Relaxed structures: RuAl5

In RuAl5, one Ru atom in 8 was replaced by Pd or Pt. All runs used one cell of 48 atoms, in which the atoms and the lattice relaxed.

RuAl5 (I4/mcm), relaxed in PBEsol:
{"group": "I4/mcm", "cell": {"a": 6.35, "c": 9.755}, "sites": [["Al", "4c", 0, 0, 0], ["Al", "16l", 0.1548, 0.3452, 0.1449], ["Ru", "4a", 0, 0, 0.25]]}

RuAl5 (I4/mcm), relaxed in r2SCAN+D3(BJ)-ATM:
{"group": "I4/mcm", "cell": {"a": 6.366, "c": 9.677}, "sites": [["Al", "4c", 0, 0, 0], ["Al", "16l", 0.1541, 0.3459, 0.1461], ["Ru", "4a", 0, 0, 0.25]]}

Pd substituting for Ru in RuAl5 (I4/mcm), 1 in 8, relaxed in r2SCAN:
{"group": "I422", "cell": {"a": 9.053, "c": 19.406}, "sites": [["Al", "4e", 0, 0, 0.1257], ["Al", "4e", 0, 0, 0.3749], ["Al", "8f", 0, 0.5, 0.1254], ["Al", "16k", 0.0951, 0.2492, 0.8019], ["Al", "16k", 0.0952, 0.2499, 0.4479], ["Al", "16k", 0.0959, 0.2499, 0.3014], ["Al", "16k", 0.0983, 0.2549, 0.9475], ["Pd", "2a", 0, 0, 0], ["Ru", "2b", 0, 0, 0.5], ["Ru", "4c", 0, 0.5, 0], ["Ru", "4d", 0, 0.5, 0.25], ["Ru", "4e", 0, 0, 0.2502]]}

Pd substituting for Ru in RuAl5 (I4/mcm), 1 in 8, relaxed in PBEsol:
{"group": "I422", "cell": {"a": 8.996, "c": 19.497}, "sites": [["Al", "4e", 0, 0, 0.1255], ["Al", "4e", 0, 0, 0.3749], ["Al", "8f", 0, 0.5, 0.1254], ["Al", "16k", 0.0946, 0.2493, 0.8026], ["Al", "16k", 0.0949, 0.25, 0.4473], ["Al", "16k", 0.0956, 0.2498, 0.3021], ["Al", "16k", 0.098, 0.2547, 0.9469], ["Pd", "2a", 0, 0, 0], ["Ru", "2b", 0, 0, 0.5], ["Ru", "4c", 0, 0.5, 0], ["Ru", "4d", 0, 0.5, 0.25], ["Ru", "4e", 0, 0, 0.2501]]}

Pd substituting for Ru in RuAl5 (I4/mcm), 1 in 8, relaxed in r2SCAN+D3(BJ)-ATM:
{"group": "I422", "cell": {"a": 9.012, "c": 19.358}, "sites": [["Al", "4e", 0, 0, 0.1257], ["Al", "4e", 0, 0, 0.375], ["Al", "8f", 0, 0.5, 0.1254], ["Al", "16k", 0.0951, 0.2492, 0.8021], ["Al", "16k", 0.0953, 0.25, 0.4477], ["Al", "16k", 0.096, 0.2499, 0.3016], ["Al", "16k", 0.0983, 0.2547, 0.9473], ["Pd", "2a", 0, 0, 0], ["Ru", "2b", 0, 0, 0.5], ["Ru", "4c", 0, 0.5, 0], ["Ru", "4d", 0, 0.5, 0.25], ["Ru", "4e", 0, 0, 0.2502]]}

Pt substituting for Ru in RuAl5 (I4/mcm), 1 in 8, relaxed in r2SCAN:
{"group": "I422", "cell": {"a": 9.057, "c": 19.398}, "sites": [["Al", "4e", 0, 0, 0.1262], ["Al", "4e", 0, 0, 0.375], ["Al", "8f", 0, 0.5, 0.1254], ["Al", "16k", 0.0954, 0.2498, 0.448], ["Al", "16k", 0.0954, 0.2499, 0.3013], ["Al", "16k", 0.0955, 0.2494, 0.8021], ["Al", "16k", 0.0985, 0.2549, 0.9477], ["Pt", "2a", 0, 0, 0], ["Ru", "2b", 0, 0, 0.5], ["Ru", "4c", 0, 0.5, 0], ["Ru", "4d", 0, 0.5, 0.25], ["Ru", "4e", 0, 0, 0.2503]]}

Pt substituting for Ru in RuAl5 (I4/mcm), 1 in 8, relaxed in PBEsol:
{"group": "I422", "cell": {"a": 9.0, "c": 19.49}, "sites": [["Al", "4e", 0, 0, 0.1261], ["Al", "4e", 0, 0, 0.375], ["Al", "8f", 0, 0.5, 0.1254], ["Al", "16k", 0.0949, 0.2494, 0.8027], ["Al", "16k", 0.0951, 0.2499, 0.4475], ["Al", "16k", 0.0952, 0.2498, 0.302], ["Al", "16k", 0.0981, 0.2547, 0.9471], ["Pt", "2a", 0, 0, 0], ["Ru", "2b", 0, 0, 0.5], ["Ru", "4c", 0, 0.5, 0], ["Ru", "4d", 0, 0.5, 0.25], ["Ru", "4e", 0, 0, 0.2502]]}

Pt substituting for Ru in RuAl5 (I4/mcm), 1 in 8, relaxed in r2SCAN+D3(BJ)-ATM:
{"group": "I422", "cell": {"a": 9.016, "c": 19.351}, "sites": [["Al", "4e", 0, 0, 0.1262], ["Al", "4e", 0, 0, 0.375], ["Al", "8f", 0, 0.5, 0.1254], ["Al", "16k", 0.0954, 0.2499, 0.4478], ["Al", "16k", 0.0955, 0.2499, 0.3015], ["Al", "16k", 0.0956, 0.2494, 0.8023], ["Al", "16k", 0.0986, 0.2548, 0.9476], ["Pt", "2a", 0, 0, 0], ["Ru", "2b", 0, 0, 0.5], ["Ru", "4c", 0, 0.5, 0], ["Ru", "4d", 0, 0.5, 0.25], ["Ru", "4e", 0, 0, 0.2503]]}
